Relaxed structures: Ag2SiSSe2

Superlattices of Ag2SiSSe2 and Ag2SiTeSe2 were built with (010) interfaces. Each has n planes of S and then n of Te, and n was varied. Indices refer to the conventional cell of the ordered crystal (Cmc21). Each stands free: its atoms and lattice relaxed, so the two kinds of layer share one in-plane lattice. The two pure crystals are given unstrained, in the same structure.

Ag2SiSSe2 (Cmc21), relaxed in HSE06 (VASP):
{"group": "Cmc2_1", "cell": {"a": 12.284, "b": 7.228, "c": 6.397}, "sites": [["Ag", "8b", 0.1429, 0.1482, 0.9938], ["S", "4a", 0, 0.3741, 0.8313], ["Se", "8b", 0.1543, 0.2066, 0.4001], ["Si", "4a", 0, 0.3522, 0.4783]]}

Ag2SiSSe2 (Cmc21), relaxed in LDA (GPAW):
{"group": "Cmc2_1", "cell": {"a": 11.682, "b": 7.005, "c": 6.381}, "sites": [["Ag", "8b", 0.1348, 0.1582, 0.002], ["S", "4a", 0, 0.3739, 0.8264], ["Se", "8b", 0.1624, 0.1917, 0.3968], ["Si", "4a", 0, 0.3434, 0.4734]]}

Ag4Si2TeSSe4 (Cm), 1 + 1 superlattice, relaxed in PBEsol (VASP):
{"group": "Cm", "cell": {"a": 7.227, "b": 12.01, "c": 6.66, "beta": 93.67}, "sites": [["Ag", "4b", 0.1313, 0.1638, 0.9761], ["Ag", "4b", 0.3496, 0.3656, 0.5085], ["S", "2a", 0.14, 0.5, 0.6764], ["Se", "4b", 0.2036, 0.1618, 0.6036], ["Se", "4b", 0.3108, 0.3411, 0.1179], ["Si", "2a", 0.1699, 0.5, 0.017], ["Si", "2a", 0.3502, 0, 0.5445], ["Te", "2a", 0.3492, 0, 0.155]]}

Ag4Si2TeSSe4 (Cm), 1 + 1 superlattice, relaxed in r2SCAN (VASP):
{"group": "Cm", "cell": {"a": 7.374, "b": 12.124, "c": 6.677, "beta": 94.63}, "sites": [["Ag", "4b", 0.1174, 0.1623, 0.9722], ["Ag", "4b", 0.36, 0.3661, 0.5149], ["S", "2a", 0.1381, 0.5, 0.6777], ["Se", "4b", 0.2142, 0.1591, 0.604], ["Se", "4b", 0.3031, 0.3429, 0.1168], ["Si", "2a", 0.1657, 0.5, 0.0168], ["Si", "2a", 0.3551, 0, 0.5418], ["Te", "2a", 0.3518, 0, 0.153]]}

Ag4Si2TeSSe4 (Cm), 1 + 1 superlattice, relaxed in LDA (GPAW):
{"group": "Cm", "cell": {"a": 7.127, "b": 11.858, "c": 6.611, "beta": 93.2}, "sites": [["Ag", "4b", 0.1378, 0.164, 0.9779], ["Ag", "4b", 0.3452, 0.3654, 0.5061], ["S", "2a", 0.1399, 0.5, 0.6758], ["Se", "4b", 0.1984, 0.163, 0.6037], ["Se", "4b", 0.3146, 0.3406, 0.1183], ["Si", "2a", 0.1717, 0.5, 0.017], ["Si", "2a", 0.3474, 0, 0.5446], ["Te", "2a", 0.349, 0, 0.1558]]}

Ag4Si2TeSSe4 (Pmc21), 2 + 2 superlattice, relaxed in PBEsol (VASP):
{"group": "Pmc2_1", "cell": {"a": 12.118, "b": 7.17, "c": 6.662}, "sites": [["Ag", "4c", 0.1691, 0.1382, 0.9858], ["Ag", "4c", 0.3698, 0.34, 0.4991], ["S", "2b", 0.5, 0.1237, 0.6863], ["Se", "4c", 0.1662, 0.201, 0.6061], ["Se", "4c", 0.3462, 0.3118, 0.1124], ["Si", "2a", 0, 0.3273, 0.5306], ["Si", "2b", 0.5, 0.1529, 0.0355], ["Te", "2a", 0, 0.3355, 0.1462]]}

Ag4Si2TeSSe4 (Pmc21), 2 + 2 superlattice, relaxed in r2SCAN (VASP):
{"group": "Pmc2_1", "cell": {"a": 12.262, "b": 7.301, "c": 6.694}, "sites": [["Ag", "4c", 0.168, 0.1305, 0.9887], ["Ag", "4c", 0.3678, 0.3466, 0.5005], ["S", "2b", 0.5, 0.1205, 0.6866], ["Se", "4c", 0.1622, 0.207, 0.607], ["Se", "4c", 0.3484, 0.3041, 0.1091], ["Si", "2a", 0, 0.3317, 0.5277], ["Si", "2b", 0.5, 0.1492, 0.0348], ["Te", "2a", 0, 0.3376, 0.1454]]}

Ag2SiTeSe2 (Cmc21), relaxed in HSE06 (VASP):
{"group": "Cmc2_1", "cell": {"a": 12.387, "b": 7.463, "c": 6.99}, "sites": [["Ag", "8b", 0.1639, 0.1502, 0.0116], ["Se", "8b", 0.1544, 0.1869, 0.388], ["Si", "4a", 0, 0.3262, 0.463], ["Te", "4a", 0, 0.3531, 0.8351]]}

Ag2SiTeSe2 (Cmc21), relaxed in PBEsol (VASP):
{"group": "Cmc2_1", "cell": {"a": 12.167, "b": 7.336, "c": 6.938}, "sites": [["Ag", "8b", 0.1637, 0.154, 0.0138], ["Se", "8b", 0.159, 0.1795, 0.3856], ["Si", "4a", 0, 0.3214, 0.4615], ["Te", "4a", 0, 0.3492, 0.8369]]}

Ag2SiTeSe2 (Cmc21), relaxed in LDA (GPAW):
{"group": "Cmc2_1", "cell": {"a": 12.031, "b": 7.237, "c": 6.859}, "sites": [["Ag", "8b", 0.1638, 0.1563, 0.0135], ["Se", "8b", 0.16, 0.1773, 0.385], ["Si", "4a", 0, 0.3203, 0.462], ["Te", "4a", 0, 0.3482, 0.8382]]}
